Relaxed structures: Nb3SnS6

In Nb3SnS6, every S atom was replaced by O or Te. Each began in the structure of Nb3SnS6, and the atoms and the lattice relaxed within its symmetry.

Nb3SnS6 (P6322), relaxed in r2SCAN (VASP):
{"group": "P6_322", "cell": {"a": 5.826, "c": 14.468}, "sites": [["Nb", "2a", 0, 0, 0], ["Nb", "4f", "1/3", "2/3", 0.5012], ["S", "12i", 0.0003, 0.3328, 0.3929], ["Sn", "2c", "1/3", "2/3", 0.25]]}

Nb3SnS6 (P6322), relaxed in PBEsol (VASP):
{"group": "P6_322", "cell": {"a": 5.749, "c": 14.374}, "sites": [["Nb", "2a", 0, 0, 0], ["Nb", "4f", "1/3", "2/3", 0.5008], ["S", "12i", 0.0009, 0.3328, 0.6078], ["Sn", "2c", "1/3", "2/3", 0.25]]}

Nb3SnS6 (P6322), relaxed in BEEF-vdW (VASP):
{"group": "P6_322", "cell": {"a": 5.841, "c": 14.666}, "sites": [["Nb", "2a", 0, 0, 0], ["Nb", "4f", "1/3", "2/3", 0.5005], ["S", "12i", 0.0017, 0.333, 0.6064], ["Sn", "2c", "1/3", "2/3", 0.25]]}

Nb3SnO6 (P6322), relaxed in PBEsol (VASP):
{"group": "P6_322", "cell": {"a": 5.069, "c": 12.471}, "sites": [["Nb", "2a", 0, 0, 0], ["Nb", "4f", "1/3", "2/3", 0.5058], ["O", "12i", 0.011, 0.3406, 0.4006], ["Sn", "2c", "1/3", "2/3", 0.25]]}

Nb3SnO6 (P6322), relaxed in BEEF-vdW (VASP):
{"group": "P6_322", "cell": {"a": 5.132, "c": 12.734}, "sites": [["Nb", "2a", 0, 0, 0], ["Nb", "4f", "1/3", "2/3", 0.5057], ["O", "12i", 0.0103, 0.3403, 0.4014], ["Sn", "2c", "1/3", "2/3", 0.25]]}

Nb3SnTe6 (P6322), relaxed in PBEsol (VASP):
{"group": "P6_322", "cell": {"a": 6.381, "c": 15.996}, "sites": [["Nb", "2a", 0, 0, 0], ["Nb", "4f", "1/3", "2/3", 0.0016], ["Sn", "2c", "1/3", "2/3", 0.25], ["Te", "12i", 0.007, 0.3345, 0.6121]]}

Nb3SnTe6 (P6322), relaxed in BEEF-vdW (VASP):
{"group": "P6_322", "cell": {"a": 6.523, "c": 16.274}, "sites": [["Nb", "2a", 0, 0, 0], ["Nb", "4f", "1/3", "2/3", 0.0019], ["Sn", "2c", "1/3", "2/3", 0.25], ["Te", "12i", 0.0072, 0.3346, 0.6109]]}
